Tetragonal Y2CdSnO6 from first principles

This crystal was derived from La2CdSnO6 (P4/mmm; itself made from LaTiO3 by substitution) by replacing La by Y.

Our DFT code relaxed the cell in PBE, with our DFT code's soft PAW datasets, plane waves to 420 eV, Gaussian smearing of 0.1 eV. A copy was also relaxed with the machine-learned potential MACE-MPA-0.

Computing times, on virtual CPUs of a shared Intel Xeon (Granite Rapids) server
Method | k-points | One run
PBE (our DFT code) | 8×8×4 | 46 s on 1 CPU
HSE06 (our DFT code) | 4×4×2 | 2.5 min on 1 CPU
MACE-MPA-0 | n/a | under 1 s on 1 CPU
One run is the wall time to compute the 10-atom cell from scratch, at fixed geometry with those k-points, plus any analysis of its bands, orbitals and charges, which differs between methods.

A machine-learned potential finds that this structure, once disturbed, distorts and gains at least 633 meV per atom. The density of states is a broadened average over interpolated bands, and can be 20% or more from the value at the Fermi level itself.

Tetragonal, P4/mmm (No. 123), with a = 4.108 Å, c = 8.338 Å
O 2h (1/2, 1/2, 0.262), 2f (0, 1/2, 0), 2e (0, 1/2, 1/2)
Cd 1c (1/2, 1/2, 0)
Sn 1d (1/2, 1/2, 1/2)
Y 2g (0, 0, 0.216)

At 0 K, local-orbital LDA in the program CP2K finds it unstable, with imaginary vibration at the zone centre (down to 286i cm⁻¹).

Formation energy (eV/atom): PBE gives −1.762, MACE-MPA-0 gives −1.929
Volume per atom (Å³): PBE gives 14.07, MACE-MPA-0 gives 14.15
Density of states at E_F (states/eV per atom): PBE gives 0.08
Highest phonon at Γ (cm⁻¹): MACE-MPA-0 gives 788

It has no band gap in PBE, and the states at the Fermi level are mainly Y d and O p.